Relaxed structures: LaYO3

One point defect at a time was put into LaYO3: O vacancy (4-fold site); O vacancy (12-fold site); Y vacancy. The perfect cell has 30 atoms. Its lattice was held, and the atoms relaxed.

A neutral O vacancy (4-fold site) in LaYO3 (P3m1), 30-atom cell, relaxed in r2SCAN (VASP):
{"group": "P31m", "cell": {"a": 6.583, "c": 11.98}, "sites": [["La", "3c", 0, 0.3331, 0.3817], ["La", "3c", 0, 0.3333, 0.8831], ["O", "1a", 0, 0, 0.8159], ["O", "2b", "1/3", "2/3", 0.3165], ["O", "2b", "1/3", "2/3", 0.816], ["O", "3c", 0, 0.3283, 0.1722], ["O", "3c", 0, 0.3342, 0.6674], ["O", "3c", 0, 0.6555, 0.0035], ["O", "3c", 0, 0.6706, 0.5004], ["Y", "1a", 0, 0, 0.1282], ["Y", "1a", 0, 0, 0.6285], ["Y", "2b", "1/3", "2/3", 0.1306], ["Y", "2b", "1/3", "2/3", 0.6298]]}

A neutral O vacancy (4-fold site) in LaYO3 (P3m1), 30-atom cell, relaxed in PBEsol (Quantum ESPRESSO):
{"group": "P31m", "cell": {"a": 6.551, "c": 11.836}, "sites": [["La", "3c", 0, 0.3328, 0.8838], ["La", "3c", 0, 0.3335, 0.3825], ["O", "1a", 0, 0, 0.815], ["O", "2b", "1/3", "2/3", 0.3167], ["O", "2b", "1/3", "2/3", 0.816], ["O", "3c", 0, 0.3273, 0.1729], ["O", "3c", 0, 0.3342, 0.6667], ["O", "3c", 0, 0.6528, 0.0036], ["O", "3c", 0, 0.6698, 0.4992], ["Y", "1a", 0, 0, 0.1276], ["Y", "1a", 0, 0, 0.6282], ["Y", "2b", "1/3", "2/3", 0.1306], ["Y", "2b", "1/3", "2/3", 0.6298]]}

A neutral O vacancy (12-fold site) in LaYO3 (P3m1), 30-atom cell, relaxed in r2SCAN (VASP):
{"group": "P31m", "cell": {"a": 6.583, "c": 11.98}, "sites": [["La", "3c", 0, 0.6563, 0.8797], ["La", "3c", 0, 0.6661, 0.3847], ["O", "1a", 0, 0, 0.5061], ["O", "2b", "1/3", "2/3", 0.0002], ["O", "2b", "1/3", "2/3", 0.5012], ["O", "3c", 0, 0.3247, 0.8148], ["O", "3c", 0, 0.3341, 0.3192], ["O", "3c", 0, 0.6615, 0.6668], ["O", "3c", 0, 0.6695, 0.1705], ["Y", "3c", 0, 0.3298, 0.6285], ["Y", "3c", 0, 0.337, 0.1327]]}

A neutral O vacancy (12-fold site) in LaYO3 (P3m1), 30-atom cell, relaxed in PBEsol (Quantum ESPRESSO):
{"group": "P31m", "cell": {"a": 6.551, "c": 11.836}, "sites": [["La", "3c", 0, 0.6557, 0.8802], ["La", "3c", 0, 0.6659, 0.3853], ["O", "1a", 0, 0, 0.5063], ["O", "2b", "1/3", "2/3", 0.5005], ["O", "2b", "1/3", "2/3", 0.9992], ["O", "3c", 0, 0.3239, 0.815], ["O", "3c", 0, 0.334, 0.3193], ["O", "3c", 0, 0.6609, 0.6666], ["O", "3c", 0, 0.6694, 0.1701], ["Y", "3c", 0, 0.3292, 0.6285], ["Y", "3c", 0, 0.3367, 0.1327]]}

A neutral Y vacancy in LaYO3 (P3m1), 30-atom cell, spin-polarized, relaxed in r2SCAN (VASP):
{"group": "P31m", "cell": {"a": 6.583, "c": 11.98}, "sites": [["La", "3c", 0, 0.3299, 0.8817], ["La", "3c", 0, 0.3329, 0.3847], ["O", "1a", 0, 0, 0.3554], ["O", "1a", 0, 0, 0.816], ["O", "2b", "1/3", "2/3", 0.3072], ["O", "2b", "1/3", "2/3", 0.8148], ["O", "3c", 0, 0.328, 0.6677], ["O", "3c", 0, 0.3367, 0.172], ["O", "3c", 0, 0.627, 0.9994], ["O", "3c", 0, 0.6466, 0.5035], ["Y", "1a", 0, 0, 0.6281], ["Y", "2b", "1/3", "2/3", 0.1205], ["Y", "2b", "1/3", "2/3", 0.6291]]}
